Crystal record: Ag2SeP (R-3m)

Ag2SeP was derived from Ag2SeS (C2/m; itself made from NaS by substitution) by replacing S by P.

How was it computed?
Structure relaxed by PBEsol in the program Quantum ESPRESSO. Relaxed separately: the machine-learned potential PET-OMat-S and PBE (VASP).

Computing times, on virtual CPUs of a shared server
Method | k-points | One run
PBEsol (Quantum ESPRESSO) | 12×12×12 | 2.8 min on 8 CPUs
PBE (VASP) | 12×12×12 | not given
r2SCAN (GPAW) | 12×12×12 | not given
PET-OMat-S | n/a | under 1 s on 1 CPU
One run is the wall time to compute the 4-atom cell from scratch, at fixed geometry with those k-points, plus any analysis of its bands, orbitals and charges, which differs between methods.

A machine-learned potential finds that this structure, once disturbed, distorts and gains at least 150 meV per atom. The density of states is a broadened average over interpolated bands, and can be 20% or more from the value at the Fermi level itself. The formation energy's elemental references include orthorhombic P. The Fermi velocity is from interpolated bands, which at times puts it 10 to 20% too low.

Where are the atoms?
The crystal is trigonal (R-3m). Its primitive cell in JSON:
{"lattice_angstrom": [[3.2719, -1.8925, 0.1981], [3.2719, 1.8925, 0.1981], [-2.5373, 0.0, 5.7486]], "species": ["P", "Se", "Ag", "Ag"], "fractional": [[0.0, 0.0, 0.5], [0.5, 0.5, 0.0], [0.7429, 0.7429, 0.7287], [0.2571, 0.2571, 0.2713]]}

What does the calculation predict?
Property | Method and value
Formation energy (eV/atom) | PBEsol gives 0.175, PET-OMat-S gives 0.209, PBE gives 0.208
Volume per atom (Å³) | PBEsol gives 18.27, PET-OMat-S gives 19.32, PBE gives 19.35
Bulk modulus (GPa) | PET-OMat-S gives 90
Density of states at E_F (states/eV per atom) | PBEsol gives 0.50, PBE gives 0.54
Mean Fermi velocity (10⁵ m/s) | PBEsol gives 7.3, PBE gives 6.7

It has no band gap in PBEsol.

What is known of its stability?
At 0 K, PET-OMat-S finds a vibration that is very soft or unstable. In PBEsol it is unstable against its elements.